Computed properties of HfRhCuZn (F-43m)

The starting structure is a calculated one from the Open Quantum Materials Database.

Method
The geometry is from r2SCAN (our DFT code, 500 eV cutoff) under symmetry constraints. Single-point runs followed with the hybrid HSE06 (our DFT code). Values from PBEsol (our DFT code) and the machine-learned potential MACE-MPA-0 follow a separate relaxation.

Computing times, on virtual CPUs of a shared AMD EPYC server
Method | k-points | One run
r2SCAN (our DFT code) | 11×11×11 | 43 s on 1 CPU
r2SCAN (VASP) | 11×11×11 | not given
PBEsol (our DFT code) | 11×11×11 | 24 s on 1 CPU
r2SCAN+SOC (our DFT code) | 11×11×11 | 84 s on 1 CPU
HSE06 (our DFT code) | 10×10×10 | 78 s on 8 CPUs
MACE-MPA-0 | n/a | under 1 s on 1 CPU
One run is the wall time to compute the 4-atom cell from scratch, at fixed geometry with those k-points, plus any analysis of its bands, orbitals and charges, which differs between methods.

The Fermi velocity is from interpolated bands, which at times puts it 10 to 20% too low. HSE06 tends to make a metal's bands too wide and its moments too large, so a GGA is often nearer to measurement. The density of states is a broadened average over interpolated bands, and can be 20% or more from the value at the Fermi level itself.

Structure
The crystal is cubic (F-43m). Its primitive cell in fractional coordinates:
a, b, c = 4.393, 4.393, 4.393 Å; α, β, γ = 60°, 60°, 60°
Cu 0.25 0.25 0.25
Zn 0.5 0.5 0.5
Rh 0.75 0.75 0.75
Hf 0 0 0

Properties
Formation energy (eV/atom): r2SCAN gives −0.452, PBEsol gives −0.413, MACE-MPA-0 gives −0.438
Volume per atom (Å³): r2SCAN gives 14.99, PBEsol gives 14.77, MACE-MPA-0 gives 15.32
Bulk modulus (GPa): PBEsol gives 168
Density of states at E_F (states/eV per atom): r2SCAN gives 0.60, HSE06 gives 0.53, PBEsol gives 0.65
Shear modulus (GPa): PBEsol gives 27
Highest phonon at Γ (cm⁻¹): PBEsol gives 183, MACE-MPA-0 gives 160
Mean Fermi velocity (10⁵ m/s): r2SCAN gives 5.0, HSE06 gives 5.6, PBEsol gives 4.7

It has no band gap in r2SCAN. It has none in HSE06 either.

Stability
At 0 K, PBEsol finds no imaginary vibration at the zone centre, though MACE-MPA-0 finds almost no stiffness against one strain.